Relaxed structures: Y4Co3Ga

In Y4Co3Ga, a fraction x of the Co atoms was replaced by Ni. Every composition used one cell of 8 atoms with 3 of these sites, and the atoms and the lattice relaxed.

Y4Co3Ga (Pmm2), spin-polarized, relaxed in r2SCAN (VASP) (doubtful):
{"group": "Pmm2", "cell": {"a": 3.984, "b": 4.023, "c": 10.772}, "sites": [["Co", "1a", 0, 0, 0.6893], ["Co", "1b", 0, 0.5, 0.593], ["Co", "1c", 0.5, 0, 0.2125], ["Ga", "1d", 0.5, 0.5, 0.0728], ["Y", "1a", 0, 0, 0.9977], ["Y", "1b", 0, 0.5, 0.2863], ["Y", "1c", 0.5, 0, 0.5006], ["Y", "1d", 0.5, 0.5, 0.7765]]}

Y4Co2NiGa (Pmm2), relaxed in r2SCAN (VASP):
{"group": "Pmm2", "cell": {"a": 3.905, "b": 4.109, "c": 10.375}, "sites": [["Co", "1b", 0, 0.5, 0.581], ["Co", "1c", 0.5, 0, 0.2062], ["Ga", "1d", 0.5, 0.5, 0.0763], ["Ni", "1a", 0, 0, 0.6985], ["Y", "1a", 0, 0, 0.0007], ["Y", "1b", 0, 0.5, 0.2928], ["Y", "1c", 0.5, 0, 0.4994], ["Y", "1d", 0.5, 0.5, 0.7739]]}

Y4CoNi2Ga (Pmm2), relaxed in r2SCAN (VASP):
{"group": "Pmm2", "cell": {"a": 3.825, "b": 4.148, "c": 10.534}, "sites": [["Co", "1b", 0, 0.5, 0.5781], ["Ga", "1d", 0.5, 0.5, 0.0734], ["Ni", "1a", 0, 0, 0.7], ["Ni", "1c", 0.5, 0, 0.2113], ["Y", "1a", 0, 0, 0.9977], ["Y", "1b", 0, 0.5, 0.2935], ["Y", "1c", 0.5, 0, 0.5024], ["Y", "1d", 0.5, 0.5, 0.7725]]}

Y4Ni3Ga (Pmm2), relaxed in r2SCAN (VASP):
{"group": "Pmm2", "cell": {"a": 3.783, "b": 4.274, "c": 10.353}, "sites": [["Ga", "1d", 0.5, 0.5, 0.0725], ["Ni", "1a", 0, 0, 0.7053], ["Ni", "1b", 0, 0.5, 0.5718], ["Ni", "1c", 0.5, 0, 0.2119], ["Y", "1a", 0, 0, 0.9984], ["Y", "1b", 0, 0.5, 0.2931], ["Y", "1c", 0.5, 0, 0.5048], ["Y", "1d", 0.5, 0.5, 0.7711]]}
